Relaxed structures: MgCd3Zn2O6

Shear strain was applied to MgCd3Zn2O6 between [11-20] and [1-100]. The strain is the decrease of the right angle between them, in hundredths of a radian. Only the atoms relaxed in the strained cells.

MgCd3Zn2O6 (P3m1), relaxed in PBE (VASP):
{"group": "P3m1", "cell": {"a": 3.445, "c": 34.124}, "sites": [["Cd", "1b", "1/3", "2/3", 0.3288], ["Cd", "1b", "1/3", "2/3", 0.8294], ["Cd", "1c", "2/3", "1/3", 0.0876], ["Cd", "1c", "2/3", "1/3", 0.4207], ["Cd", "1c", "2/3", "1/3", 0.5876], ["Cd", "1c", "2/3", "1/3", 0.9213], ["Mg", "1b", "1/3", "2/3", 0.0029], ["Mg", "1b", "1/3", "2/3", 0.1692], ["O", "1b", "1/3", "2/3", 0.0606], ["O", "1b", "1/3", "2/3", 0.2271], ["O", "1b", "1/3", "2/3", 0.3937], ["O", "1b", "1/3", "2/3", 0.561], ["O", "1b", "1/3", "2/3", 0.7284], ["O", "1b", "1/3", "2/3", 0.8944], ["O", "1c", "2/3", "1/3", 0.1531], ["O", "1c", "2/3", "1/3", 0.3023], ["O", "1c", "2/3", "1/3", 0.4863], ["O", "1c", "2/3", "1/3", 0.6533], ["O", "1c", "2/3", "1/3", 0.8029], ["O", "1c", "2/3", "1/3", 0.9869], ["Zn", "1b", "1/3", "2/3", 0.5032], ["Zn", "1b", "1/3", "2/3", 0.6701], ["Zn", "1c", "2/3", "1/3", 0.2445], ["Zn", "1c", "2/3", "1/3", 0.7451]]}

MgCd3Zn2O6 (P3m1), +1.12% shear strain between [11-20] and [1-100], relaxed in PBE (VASP):
24
Lattice="1.7392 2.993 0 1.7057 -2.9737 0 0 0 -34.1237" pbc="T T T"
O 1.734 1.004 -33.677
Cd 1.736 1.004 -31.439
O 1.712 -0.985 -30.519
Cd 1.711 -0.985 -28.303
O 1.735 1.004 -27.399
Zn 1.728 1.004 -25.426
O 1.708 -0.985 -24.857
Zn 1.714 -0.985 -22.868
O 1.733 1.004 -22.292
Cd 1.733 1.004 -20.052
O 1.709 -0.985 -19.143
Zn 1.716 -0.985 -17.17
O 1.735 1.004 -16.594
Cd 1.733 1.004 -14.356
O 1.71 -0.985 -13.434
Cd 1.713 -0.985 -11.221
O 1.737 1.004 -10.315
Zn 1.728 1.004 -8.343
O 1.71 -0.985 -7.751
Mg 1.713 -0.985 -5.774
O 1.732 1.004 -5.226
Cd 1.734 1.004 -2.988
O 1.71 -0.985 -2.068
Mg 1.716 -0.985 -0.1

MgCd3Zn2O6 (P3m1), +2.25% shear strain between [11-20] and [1-100], relaxed in PBE (VASP):
24
Lattice="1.756 3.0027 0 1.6889 -2.964 0 0 0 -34.1237" pbc="T T T"
O 1.746 1.014 -33.678
Cd 1.75 1.014 -31.439
O 1.702 -0.975 -30.52
Cd 1.699 -0.974 -28.303
O 1.748 1.014 -27.399
Zn 1.733 1.014 -25.426
O 1.694 -0.975 -24.857
Zn 1.706 -0.976 -22.868
O 1.744 1.013 -22.292
Cd 1.744 1.013 -20.052
O 1.695 -0.975 -19.143
Zn 1.71 -0.976 -17.17
O 1.747 1.013 -16.594
Cd 1.746 1.013 -14.356
O 1.698 -0.975 -13.434
Cd 1.702 -0.974 -11.221
O 1.75 1.014 -10.315
Zn 1.734 1.015 -8.343
O 1.697 -0.974 -7.751
Mg 1.704 -0.975 -5.774
O 1.742 1.014 -5.226
Cd 1.745 1.014 -2.988
O 1.696 -0.975 -2.068
Mg 1.709 -0.975 -0.1

MgCd3Zn2O6 (P3m1), +3.38% shear strain between [11-20] and [1-100], relaxed in PBE (VASP):
24
Lattice="1.7729 3.0125 0 1.672 -2.9543 0 0 0 -34.1237" pbc="T T T"
O 1.76 1.023 -33.678
Cd 1.762 1.023 -31.439
O 1.69 -0.965 -30.52
Cd 1.689 -0.964 -28.303
O 1.762 1.024 -27.399
Zn 1.74 1.024 -25.426
O 1.681 -0.964 -24.857
Zn 1.696 -0.967 -22.868
O 1.753 1.022 -22.292
Cd 1.753 1.022 -20.052
O 1.68 -0.966 -19.142
Zn 1.703 -0.967 -17.17
O 1.759 1.021 -16.593
Cd 1.759 1.022 -14.356
O 1.687 -0.966 -13.433
Cd 1.691 -0.964 -11.221
O 1.764 1.024 -10.315
Zn 1.738 1.025 -8.343
O 1.682 -0.964 -7.751
Mg 1.696 -0.964 -5.774
O 1.753 1.024 -5.226
Cd 1.756 1.024 -2.988
O 1.682 -0.964 -2.069
Mg 1.703 -0.965 -0.1
